Relaxed structures: La6As2P3S

One point defect at a time was put into La6As2P3S: As-on-P antisite (site 2 of 2); As vacancy. The perfect cell has 36 atoms. Its lattice was held, and the atoms relaxed.

La6As2P3S (C2/m), relaxed in r2SCAN:
{"group": "C2/m", "cell": {"a": 18.755, "b": 4.303, "c": 8.608, "beta": 103.39}, "sites": [["As", "4i", 0.1651, 0.5, 0.8306], ["La", "4i", 0.0016, 0.5, 0.246], ["La", "4i", 0.1656, 0, 0.0862], ["La", "4i", 0.1677, 0, 0.5798], ["P", "2a", 0, 0, 0], ["P", "4i", 0.1658, 0.5, 0.3346], ["S", "2c", 0, 0, 0.5]]}

La6As2P3S (C2/m), relaxed in PBEsol:
{"group": "C2/m", "cell": {"a": 18.486, "b": 4.242, "c": 8.481, "beta": 103.4}, "sites": [["As", "4i", 0.1653, 0.5, 0.8309], ["La", "4i", 0.0017, 0.5, 0.2474], ["La", "4i", 0.1654, 0, 0.0865], ["La", "4i", 0.1672, 0, 0.5792], ["P", "2a", 0, 0, 0], ["P", "4i", 0.1661, 0.5, 0.3344], ["S", "2c", 0, 0, 0.5]]}

La6As2P3S (C2/m), relaxed in r2SCAN+D4:
{"group": "C2/m", "cell": {"a": 18.701, "b": 4.29, "c": 8.583, "beta": 103.38}, "sites": [["As", "4i", 0.1652, 0.5, 0.8306], ["La", "4i", 0.0016, 0.5, 0.2462], ["La", "4i", 0.1656, 0, 0.0862], ["La", "4i", 0.1676, 0, 0.5798], ["P", "2a", 0, 0, 0], ["P", "4i", 0.1659, 0.5, 0.3346], ["S", "2c", 0, 0, 0.5]]}

A neutral As-on-P antisite (site 2 of 2) in La6As2P3S (C2/m), 36-atom cell, relaxed in r2SCAN:
36
Lattice="-1.9909 4.3032 8.3745 -7.3867 2.1516 -8.3723 -9.3777 -6.4548 0.0021" pbc="T T T"
As -10.821 0.001 -6.953
P -14.324 -2.149 -5.571
La -11.366 -2.129 -4.869
S -8.379 -2.15 -4.185
S -8.391 2.151 -4.187
La -14.772 -0.001 -3.515
La -5.432 2.152 -3.526
As -11.826 -4.304 -2.798
P -11.822 0.004 -2.798
La -8.92 -0.002 -2.057
La -8.919 4.305 -2.057
La -8.884 -4.303 -2.048
As -15.323 -2.15 -1.415
As -5.946 -0.002 -1.418
La -12.318 -2.129 -0.7
La -2.939 -0.023 -0.706
La -12.307 2.151 -0.72
P -9.377 -2.15 0.005
P -9.376 2.151 0.002
P -9.375 6.453 0.004
La -6.445 -2.149 0.724
La -15.82 0 0.729
La -6.445 2.15 0.72
As -12.812 0.007 1.427
As -3.434 2.144 1.413
La -9.838 -4.303 2.059
La -9.836 0.002 2.066
La -9.835 4.3 2.061
P -6.934 0 2.804
P -6.935 4.301 2.801
La -13.355 -2.175 3.501
La -3.985 0 3.52
S -10.37 -2.153 4.189
La -7.384 2.152 4.856
P -4.434 2.148 5.571
As -7.921 0 6.961

A neutral As-on-P antisite (site 2 of 2) in La6As2P3S (C2/m), 36-atom cell, relaxed in PBEsol:
36
Lattice="-1.9627 4.2417 8.2512 -7.2801 2.1209 -8.2486 -9.2428 -6.3626 0.0026" pbc="T T T"
As -10.668 0 -6.853
P -14.111 -2.118 -5.489
La -11.194 -2.096 -4.791
S -8.259 -2.119 -4.122
S -8.272 2.12 -4.126
La -14.567 0 -3.468
La -5.364 2.121 -3.48
As -11.662 -4.242 -2.755
P -11.658 0.004 -2.755
La -8.755 -4.241 -2.029
La -8.792 -0.002 -2.038
La -8.791 4.244 -2.039
As -15.1 -2.12 -1.391
As -5.857 -0.002 -1.395
La -12.137 -2.097 -0.689
La -2.892 -0.025 -0.698
La -12.125 2.121 -0.71
P -9.242 -2.119 0.005
P -9.241 2.12 0.003
P -9.24 6.361 0.004
La -6.356 -2.119 0.716
La -15.596 0 0.721
La -6.356 2.119 0.712
As -12.632 0.009 1.406
As -3.388 2.111 1.387
La -9.696 -4.241 2.04
La -9.694 0.002 2.048
La -9.694 4.239 2.043
P -6.829 0 2.761
P -6.829 4.24 2.759
La -13.155 -2.145 3.453
La -3.92 0 3.473
S -10.222 -2.122 4.128
La -7.286 2.121 4.78
P -4.376 2.117 5.49
As -7.803 0 6.862

A neutral As-on-P antisite (site 2 of 2) in La6As2P3S (C2/m), 36-atom cell, relaxed in r2SCAN+D4:
36
Lattice="-1.9848 4.2904 8.3503 -7.3656 2.1452 -8.3486 -9.3504 -6.4356 0.0018" pbc="T T T"
As -10.79 0.001 -6.934
P -14.282 -2.143 -5.555
La -11.332 -2.122 -4.855
S -8.355 -2.143 -4.173
S -8.367 2.145 -4.176
La -14.731 0 -3.506
La -5.417 2.145 -3.516
As -11.792 -4.291 -2.79
P -11.789 0.004 -2.791
La -8.894 -0.002 -2.053
La -8.893 4.292 -2.054
La -8.858 -4.29 -2.045
As -15.279 -2.144 -1.411
As -5.929 -0.002 -1.414
La -12.282 -2.123 -0.698
La -2.93 -0.023 -0.705
La -12.271 2.145 -0.718
P -9.35 -2.143 0.004
P -9.349 2.145 0.002
P -9.347 6.434 0.004
La -6.427 -2.143 0.722
La -15.774 0 0.726
La -6.427 2.143 0.718
As -12.775 0.007 1.423
As -3.425 2.137 1.408
La -9.809 -4.29 2.054
La -9.807 0.002 2.062
La -9.807 4.288 2.057
P -6.913 0 2.795
P -6.914 4.288 2.792
La -13.315 -2.168 3.49
La -3.972 0 3.51
S -10.34 -2.147 4.176
La -7.364 2.146 4.842
P -4.422 2.141 5.555
As -7.897 0 6.941

A neutral As vacancy in La6As2P3S (C2/m), 36-atom cell, relaxed in r2SCAN:
35
Lattice="-1.9909 4.3032 8.3745 -7.3867 2.1516 -8.3723 -9.3777 -6.4548 0.0021" pbc="T T T"
As -10.82 -0.028 -6.959
P -14.298 -2.162 -5.574
La -11.382 -2.112 -4.824
S -8.386 2.153 -4.185
La -14.782 -0.002 -3.511
La -5.402 2.149 -3.518
P -11.821 -4.283 -2.798
P -11.823 -0.022 -2.805
La -8.912 -4.304 -2.068
La -8.913 0.004 -2.055
La -8.911 4.3 -2.062
As -15.305 -2.139 -1.397
As -5.939 -0.001 -1.414
La -12.303 -2.192 -0.758
La -12.298 2.194 -0.774
La -2.932 0.002 -0.711
P -9.395 -2.14 0.01
P -18.735 0.001 0.01
P -9.396 2.139 0.011
La -6.436 -2.157 0.719
La -15.883 0 0.718
La -6.439 2.158 0.722
As -3.436 2.181 1.424
La -9.844 -4.295 2.069
La -9.779 0 2.073
La -9.842 4.294 2.067
P -6.964 0 2.797
P -6.909 4.315 2.802
La -3.979 -0.002 3.506
La -13.376 -2.193 3.57
S -10.385 -2.139 4.178
S -10.383 2.139 4.177
La -7.397 2.156 4.859
P -4.433 2.153 5.573
As -7.915 -0.014 6.974

A neutral As vacancy in La6As2P3S (C2/m), 36-atom cell, relaxed in PBEsol:
35
Lattice="-1.9627 4.2417 8.2512 -7.2801 2.1209 -8.2486 -9.2428 -6.3626 0.0026" pbc="T T T"
As -10.667 -0.03 -6.86
P -14.084 -2.132 -5.492
La -11.212 -2.077 -4.743
S -8.268 2.123 -4.123
La -14.579 -0.003 -3.464
La -5.335 2.119 -3.47
P -11.658 -4.218 -2.753
P -11.658 -0.025 -2.766
La -8.782 -4.242 -2.05
La -8.784 0.004 -2.037
La -8.783 4.238 -2.044
As -15.08 -2.107 -1.371
As -5.851 0 -1.389
La -12.121 -2.165 -0.753
La -12.115 2.166 -0.773
La -2.885 0.003 -0.702
P -9.261 -2.108 0.011
P -18.466 0.001 0.011
P -9.261 2.107 0.012
La -6.347 -2.127 0.71
La -15.669 -0.001 0.709
La -6.35 2.128 0.715
As -3.389 2.152 1.4
La -9.7 4.232 2.05
La -9.703 -4.233 2.054
La -9.629 0 2.055
P -6.861 -0.001 2.754
P -6.801 4.255 2.761
La -13.178 -2.166 3.532
La -3.915 -0.002 3.457
S -10.237 -2.107 4.116
S -10.235 2.107 4.115
La -7.298 2.125 4.784
P -4.376 2.122 5.492
As -7.797 -0.016 6.876

A neutral As vacancy in La6As2P3S (C2/m), 36-atom cell, relaxed in r2SCAN+D4:
35
Lattice="-1.9848 4.2904 8.3503 -7.3656 2.1452 -8.3486 -9.3504 -6.4356 0.0018" pbc="T T T"
As -10.789 -0.028 -6.939
P -14.256 -2.156 -5.558
La -11.347 -2.11 -4.813
S -8.362 2.147 -4.174
La -14.74 -0.002 -3.503
La -5.388 2.143 -3.508
P -11.788 -4.269 -2.789
P -11.789 -0.023 -2.799
La -8.886 -4.291 -2.064
La -8.887 0.004 -2.052
La -8.885 4.288 -2.058
As -15.26 -2.132 -1.393
As -5.922 -0.001 -1.41
La -12.268 -2.181 -0.753
La -12.263 2.183 -0.77
La -2.922 0.002 -0.709
P -9.368 -2.134 0.01
P -18.679 0.001 0.01
P -9.369 2.132 0.01
La -6.418 -2.15 0.717
La -15.832 0 0.716
La -6.421 2.151 0.72
As -3.426 2.174 1.419
La -9.816 -4.283 2.065
La -9.756 0 2.067
La -9.813 4.282 2.062
P -6.945 -0.001 2.788
P -6.888 4.303 2.794
La -3.967 -0.002 3.496
La -13.334 -2.183 3.557
S -10.355 -2.133 4.165
S -10.353 2.133 4.165
La -7.375 2.149 4.845
P -4.421 2.146 5.557
As -7.891 -0.014 6.953
